Relaxed structures: Ni3Cu2Al

In Ni3Cu2Al, every Cu atom was replaced by Pd or Ag. Each began in the structure of Ni3Cu2Al, and the atoms and the lattice relaxed within its symmetry.

Ni3Pd2Al (C2/m), unstable to distortion according to a learned potential, relaxed in PBEsol:
{"group": "C2/m", "cell": {"a": 6.934, "b": 4.227, "c": 5.053, "beta": 94.82}, "sites": [["Al", "2c", 0, 0, 0.5], ["Ni", "2a", 0, 0, 0], ["Ni", "4i", 0.1649, 0.5, 0.6536], ["Pd", "4i", 0.1695, 0.5, 0.16]]}

Ni3Ag2Al (C2/m), relaxed in PBEsol:
{"group": "C2/m", "cell": {"a": 7.113, "b": 4.226, "c": 5.151, "beta": 92.39}, "sites": [["Ag", "4i", 0.1676, 0.5, 0.1587], ["Al", "2c", 0, 0, 0.5], ["Ni", "2a", 0, 0, 0], ["Ni", "4i", 0.1664, 0.5, 0.6487]]}

Ni3Pd2Al (C2/m), held on the lattice of Ni3Cu2Al, relaxed in r2SCAN:
{"group": "C2/m", "cell": {"a": 6.823, "b": 4.01, "c": 4.874, "beta": 91.46}, "sites": [["Al", "2c", 0, 0, 0.5], ["Ni", "2a", 0, 0, 0], ["Ni", "4i", 0.166, 0.5, 0.6517], ["Pd", "4i", 0.1676, 0.5, 0.1593]]}

Ni3Pd2Al (C2/m), held on the lattice of Ni3Cu2Al, relaxed in PBEsol:
{"group": "C2/m", "cell": {"a": 6.801, "b": 4.007, "c": 4.864, "beta": 91.69}, "sites": [["Al", "2c", 0, 0, 0.5], ["Ni", "2a", 0, 0, 0], ["Ni", "4i", 0.1659, 0.5, 0.6514], ["Pd", "4i", 0.1677, 0.5, 0.1583]]}
